Cs2GeF2Cl4 (I4/mmm)

The starting structure is a calculated one, made by putting other elements into a structure from the Materials Project or the Crystallography Open Database and relaxing it with the learned potential PET-OMat.

r2SCAN: meta-GGA DFT (our DFT code), gave the structure
HSE06: hybrid DFT (our DFT code), at the r2SCAN geometry
PBEsol: plane-wave DFT (our DFT code), relaxed for itself
SevenNet-l3i5: machine-learned potential, relaxed for itself

Computing times, on virtual CPUs of a shared AMD EPYC server
Method | k-points | One run
r2SCAN (our DFT code) | 5×5×5 | 37 s on 1 CPU
PBEsol (our DFT code) | 5×5×5 | 19 s on 1 CPU
r2SCAN+D3(BJ)-ATM (our DFT code) | 5×5×5 | 2.5 min on 1 CPU
TASK (VASP) | 5×5×5 | not given
HSE06 (our DFT code) | 3×3×3 | 43 s on 1 CPU
DD-PBE0 (our DFT code) | 3×3×3 | 53 s on 1 CPU
HSE06+BSE (VASP) | 5×5×5 | not given
SevenNet-l3i5 | n/a | under 1 s on 1 CPU
One run is the wall time to compute the 9-atom cell from scratch, at fixed geometry with those k-points, plus any analysis of its bands, orbitals and charges, which differs between methods. One run of DD-PBE0 (our DFT code) leaves out the run for its permittivity. The time of a method with +BSE in its name includes its semilocal bands and screening, but not the run whose gap it borrows.

The crystal is tetragonal, I4/mmm (No. 139), with a = 7.055 Å, c = 10.287 Å. Its sites are F 4e (0, 0, 0.1750); Cl 8h (0.232, 0.232, 0); Ge 2a (0, 0, 0); Cs 4d (0, 1/2, 1/4). Cs has 8 Cl at 3.59 Å; Ge has 4 Cl at 2.31 and 2 F at 1.80 Å.

Property | r2SCAN | HSE06 | PBEsol | SevenNet-l3i5
Band gap (eV) | 3.63 | 4.56 | 3.03 | n/a
Formation energy (eV/atom) | −2.091 | n/a | −1.923 | −1.892
Volume per atom (Å³) | 28.44 | n/a | 27.65 | 29.95
Mean static permittivity | 5.8 | n/a | 6.7 | n/a
Harmonic-mean electron mass (m_e) | 0.767 | n/a | 0.747 | n/a
Long-wavelength refractive index | 1.56 | n/a | 1.62 | n/a
Highest TO phonon at Γ (cm⁻¹) | 594 | n/a | 572 | 530

In r2SCAN the gap is direct; the valence edge is mainly Cl p; the conduction edge is mainly Ge s and Cl p. TASK in the program VASP disagrees on the harmonic-mean electron mass, giving 1.137 m_e. The hybrid DD-PBE0 in our DFT code disagrees on the band gap, giving 6.74 eV. Excitons were added by the Bethe-Salpeter equation (HSE06+BSE, in VASP), on PBEsol bands moved rigidly to the gap of HSE06. In tests, such excitons' binding energies lay up to 35% above those of published calculations. The ions are held still. In a polar crystal their screening weakens the real binding, at times severalfold if it is well under 1 eV. The equation's k-mesh and limited bands can put its refractive index 5% off, or 10% near the absorption edge. HSE06's gap is often 1 to 3 eV too narrow in a wide-gap crystal, and about 1 eV in a thin film, which puts the excitons too low by as much, and an index up to 15% too high. In HSE06+BSE, the lowest direct exciton's binding energy is 1.76 eV, the lowest bright exciton's energy is 3.49 eV and the mean refractive index at 589 nm is 1.74. The binding energy counts from the smallest direct gap, and that exciton is dark or weak.

At 0 K, r2SCAN finds a vibration that is very soft or unstable.